Ti3Ru2Cu (P4/mmm)

The starting structure is a calculated one from the Alexandria database (agm002321851).

How was it computed?
We optimised the atoms and lattice with plane-wave r2SCAN in our DFT code, keeping the symmetry. For comparison we relaxed it with PBEsol (our DFT code).

Computing times, on virtual CPUs of a shared AMD EPYC server
Method | k-points | One run
r2SCAN (our DFT code) | 13×13×4 | 49 s on 1 CPU
PBEsol (our DFT code) | 13×13×4 | 38 s on 1 CPU
OFR2 (VASP) | 13×13×4 | not given
TPSS (VASP) | 13×13×4 | not given
HSE06 (our DFT code) | 11×11×3 | 49 s on 4 CPUs
HSE12 (our DFT code) | 11×11×3 | 42 s on 4 CPUs
One run is the wall time to compute the 6-atom cell from scratch, at fixed geometry with those k-points, plus any analysis of its bands, orbitals and charges, which differs between methods.

The plasma energy is the unscreened one, from the bands' slopes on the Fermi surface, which was sampled on a fine grid of its own, and not on the k-mesh. It is not the plasmon's energy, which is shifted by transitions between bands. Among metals that have been measured, Drude fits to optical data mostly come within 10% of such values for simple and noble metals. They are up to about 40% lower for transition metals and their compounds, and lower still for strongly correlated ones. The mean over directions is a root mean square. The product ρλ of resistivity and mean free path follows from the Fermi surface alone, which was sampled on a fine grid of its own, and not on the k-mesh. It assumes one mean free path λ for all electrons, and gives neither ρ nor λ by itself. The smaller it is, the less resistivity a thin film's or wire's surfaces add. As a guide to real films it is rough: among metals that have been measured, fits to resistivity against thickness match it for some, and are larger for most, at times tenfold. The mean over directions is a harmonic one, and can be far from the value in any one direction: here the values in the basal plane and along c differ by a factor of up to 1.5.

Where are the atoms?
Tetragonal, P4/mmm (No. 123), with a = 3.064 Å, c = 9.186 Å
Ti 1a (0, 0, 0), 2g (0, 0, 0.332)
Cu 1d (1/2, 1/2, 1/2)
Ru 2h (1/2, 1/2, 0.168)

What does the calculation predict?
Method | Formation energy (eV/atom) | Volume per atom (Å³) | Drude plasma energy (mean over directions), in eV | Resistivity times mean free path, ρλ (mean over directions), in 10⁻¹⁶ Ω m²
r2SCAN | −0.572 | 14.37 | 3.88 | 12.5
PBEsol | −0.515 | 14.09 | 3.91 | 12.1

It has no band gap in r2SCAN, and the states at the Fermi level are mainly Ti d. It has none in HSE06 or HSE12 either.

What is known of its stability?
At 0 K, PBEsol finds an imaginary vibration in a supercell of 192 atoms, which may only come from too few k-points, though PBEsol in the program VASP finds no imaginary vibration at the zone centre.